Relaxed structures: TaNbO4

In TaNbO4 at 10 GPa, every Ta atom was replaced by V or W. Each began in the structure of TaNbO4, and the atoms and the lattice relaxed at 10 GPa within its symmetry.

VNbO4 (Cmmm), at 10 GPa, spin-polarized, relaxed in r2SCAN (VASP):
{"group": "Cmmm", "cell": {"a": 6.485, "b": 6.558, "c": 2.985}, "sites": [["Nb", "2c", 0, 0.5, 0.5], ["O", "4h", 0.198, 0, 0.5], ["O", "4i", 0, 0.3015, 0], ["V", "2a", 0, 0, 0]]}

VNbO4 (Cmmm), at 10 GPa, spin-polarized, relaxed in PBEsol (Quantum ESPRESSO):
{"group": "Cmmm", "cell": {"a": 6.49, "b": 6.573, "c": 2.909}, "sites": [["Nb", "2c", 0, 0.5, 0.5], ["O", "4h", 0.1964, 0, 0.5], ["O", "4i", 0, 0.2927, 0], ["V", "2a", 0, 0, 0]]}

WNbO4 (Cmmm), at 10 GPa, relaxed in r2SCAN (VASP):
{"group": "Cmmm", "cell": {"a": 6.936, "b": 6.992, "c": 2.739}, "sites": [["Nb", "2c", 0, 0.5, 0.5], ["O", "4g", 0.221, 0.5, 0], ["O", "4j", 0, 0.2141, 0.5], ["W", "2a", 0, 0, 0]]}

WNbO4 (Cmmm), at 10 GPa, relaxed in PBEsol (Quantum ESPRESSO):
{"group": "Cmmm", "cell": {"a": 6.917, "b": 6.97, "c": 2.727}, "sites": [["Nb", "2c", 0, 0.5, 0.5], ["O", "4g", 0.2203, 0.5, 0], ["O", "4j", 0, 0.2134, 0.5], ["W", "2a", 0, 0, 0]]}
